Relaxed structures: MgLaScIn

In MgLaScIn, a fraction x of the In atoms was replaced by Cd. Every composition used one cell of 12 atoms with 3 of these sites, and the atoms and the lattice relaxed.

MgLaScIn (Imm2), relaxed in r2SCAN (our DFT code):
{"group": "Imm2", "cell": {"a": 5.317, "b": 5.319, "c": 7.535}, "sites": [["In", "2b", 0, 0.5, 0.75], ["La", "2a", 0, 0, 0], ["Mg", "2b", 0, 0.5, 0.25], ["Sc", "2a", 0, 0, 0.5]]}

MgLaScIn (Imm2), relaxed in PBEsol (our DFT code):
{"group": "Imm2", "cell": {"a": 5.252, "b": 5.253, "c": 7.438}, "sites": [["In", "2b", 0, 0.5, 0.75], ["La", "2a", 0, 0, 0], ["Mg", "2b", 0, 0.5, 0.25], ["Sc", "2a", 0, 0, 0.5]]}

MgLaScIn (Imm2), relaxed in SG4 (VASP):
{"group": "Imm2", "cell": {"a": 5.257, "b": 5.259, "c": 7.446}, "sites": [["In", "2b", 0, 0.5, 0.75], ["La", "2a", 0, 0, 0], ["Mg", "2b", 0, 0.5, 0.25], ["Sc", "2a", 0, 0, 0.5]]}

MgLaScIn (Imm2), relaxed in HSE06 (our DFT code):
{"group": "Imm2", "cell": {"a": 5.307, "b": 5.311, "c": 7.529}, "sites": [["In", "2b", 0, 0.5, 0.7499], ["La", "2a", 0, 0, 0], ["Mg", "2b", 0, 0.5, 0.25], ["Sc", "2a", 0, 0, 0.5]]}

Mg3La3Sc3CdIn2 (Imm2), relaxed in PBEsol (our DFT code):
{"group": "Imm2", "cell": {"a": 5.255, "b": 15.766, "c": 7.433}, "sites": [["Cd", "2b", 0, 0.5, 0.2514], ["In", "4d", 0, 0.1669, 0.2494], ["La", "2a", 0, 0, 0.9984], ["La", "4d", 0, 0.3344, 0.0007], ["Mg", "2b", 0, 0.5, 0.748], ["Mg", "4d", 0, 0.1667, 0.751], ["Sc", "2a", 0, 0, 0.5003], ["Sc", "4d", 0, 0.333, 0.4999]]}

Mg3La3Sc3CdIn2 (Imm2), relaxed in SG4 (VASP):
{"group": "Imm2", "cell": {"a": 5.262, "b": 15.785, "c": 7.443}, "sites": [["Cd", "2b", 0, 0.5, 0.2513], ["In", "4d", 0, 0.1668, 0.2495], ["La", "2a", 0, 0, 0.9986], ["La", "4d", 0, 0.3344, 0.0006], ["Mg", "2b", 0, 0.5, 0.7481], ["Mg", "4d", 0, 0.1666, 0.7509], ["Sc", "2a", 0, 0, 0.5002], ["Sc", "4d", 0, 0.333, 0.4999]]}

Mg3La3Sc3CdIn2 (Imm2), relaxed in HSE06 (our DFT code):
{"group": "Imm2", "cell": {"a": 5.318, "b": 15.96, "c": 7.533}, "sites": [["Cd", "2b", 0, 0.5, 0.7486], ["In", "4d", 0, 0.1669, 0.7506], ["La", "2a", 0, 0, 0.0015], ["La", "4d", 0, 0.3346, 0.9993], ["Mg", "2b", 0, 0.5, 0.2523], ["Mg", "4d", 0, 0.1661, 0.2488], ["Sc", "2a", 0, 0, 0.5008], ["Sc", "4d", 0, 0.3327, 0.4996]]}

Mg3La3Sc3Cd2In (Imm2), relaxed in PBEsol (our DFT code):
{"group": "Imm2", "cell": {"a": 5.252, "b": 15.761, "c": 7.434}, "sites": [["Cd", "4d", 0, 0.3337, 0.7488], ["In", "2a", 0, 0, 0.7515], ["La", "2b", 0, 0.5, 0.9986], ["La", "4d", 0, 0.168, 0.0008], ["Mg", "2a", 0, 0, 0.2478], ["Mg", "4d", 0, 0.3338, 0.2514], ["Sc", "2b", 0, 0.5, 0.5004], ["Sc", "4d", 0, 0.1664, 0.4999]]}

MgLaScCd (Imm2), relaxed in r2SCAN (our DFT code):
{"group": "Imm2", "cell": {"a": 5.321, "b": 5.325, "c": 7.547}, "sites": [["Cd", "2b", 0, 0.5, 0.7503], ["La", "2a", 0, 0, 0], ["Mg", "2b", 0, 0.5, 0.2498], ["Sc", "2a", 0, 0, 0.4999]]}

MgLaScCd (Imm2), relaxed in PBEsol (our DFT code):
{"group": "Imm2", "cell": {"a": 5.248, "b": 5.254, "c": 7.43}, "sites": [["Cd", "2b", 0, 0.5, 0.2496], ["La", "2a", 0, 0, 0], ["Mg", "2b", 0, 0.5, 0.7503], ["Sc", "2a", 0, 0, 0.5001]]}

MgLaScCd (Imm2), relaxed in SG4 (VASP):
{"group": "Imm2", "cell": {"a": 5.255, "b": 5.261, "c": 7.445}, "sites": [["Cd", "2b", 0, 0.5, 0.2496], ["La", "2a", 0, 0, 0], ["Mg", "2b", 0, 0.5, 0.7503], ["Sc", "2a", 0, 0, 0.5001]]}

MgLaScCd (Imm2), relaxed in HSE06 (our DFT code):
{"group": "Imm2", "cell": {"a": 5.332, "b": 5.335, "c": 7.555}, "sites": [["Cd", "2b", 0, 0.5, 0.7504], ["La", "2a", 0, 0, 0], ["Mg", "2b", 0, 0.5, 0.2497], ["Sc", "2a", 0, 0, 0.4999]]}
